Relaxed structures: InGaO3

Films of InGaO3 with (0001) faces were cut to different thicknesses. Each has the bulk's composition, and bare surfaces. The in-plane lattice was held at the bulk's, and all atoms relaxed.

The (0001) surface of InGaO3 (R-3), 14.3 Å film, relaxed in PBE (VASP):
30
Lattice="5.305 0 0 -2.6525 4.5943 0 0 0 26.493" pbc="T T F"
In 2.653 1.531 7.129
O 0.643 1.577 7.298
O -1.608 3.249 7.298
O 0.965 4.362 7.298
Ga 0 0 8.232
Ga 0 3.063 8.508
O -0.736 1.447 9.552
O 1.767 3.233 9.552
O -1.031 4.508 9.552
In 2.653 1.531 10.504
In 0 0 11.218
O 3.366 0.105 12.127
O 1.06 1.627 12.127
O 3.531 2.863 12.127
Ga 0 3.063 12.971
Ga 2.653 1.531 13.522
O -0.878 1.732 14.366
O 1.592 2.968 14.366
O -0.714 4.489 14.366
In 0 0 15.275
In 0 3.063 15.989
O 3.684 0.086 16.941
O 0.886 1.361 16.941
O 3.388 3.147 16.941
Ga 2.653 1.531 17.985
Ga 0 0 18.261
O 1.687 0.232 19.195
O 4.261 1.345 19.195
O 2.01 3.017 19.195
In 0 3.063 19.364

The (0001) surface of InGaO3 (R-3), 19.1 Å film, relaxed in PBE (VASP):
40
Lattice="5.305 0 0 -2.6525 4.5943 0 0 0 31.2636" pbc="T T F"
In 2.653 1.531 7.131
O 0.642 1.577 7.296
O -1.608 3.249 7.296
O 0.965 4.362 7.296
Ga 0 0 8.228
Ga 0 3.063 8.506
O -0.738 1.447 9.549
O 1.768 3.232 9.549
O -1.03 4.509 9.549
In 2.653 1.531 10.506
In 0 0 11.212
O 3.37 0.104 12.13
O 1.058 1.623 12.13
O 3.53 2.867 12.13
Ga 0 3.063 12.991
Ga 2.653 1.531 13.514
O -0.886 1.749 14.373
O 1.581 2.952 14.373
O -0.695 4.487 14.373
In 0 0 15.214
In 0 3.063 16.05
O 3.724 0.111 16.891
O 0.886 1.314 16.891
O 3.347 3.17 16.891
Ga 2.653 1.531 17.749
Ga 0 0 18.272
O 1.775 0.196 19.134
O 4.247 1.439 19.134
O 1.935 2.959 19.134
In 0 3.063 20.052
In 2.653 1.531 20.758
O 0.738 1.615 21.715
O -1.622 3.148 21.715
O 0.885 4.425 21.715
Ga 0 0 22.757
Ga 0 3.063 23.036
O -0.642 1.485 23.968
O 1.687 3.295 23.968
O -1.045 4.408 23.968
In 2.653 1.531 24.132
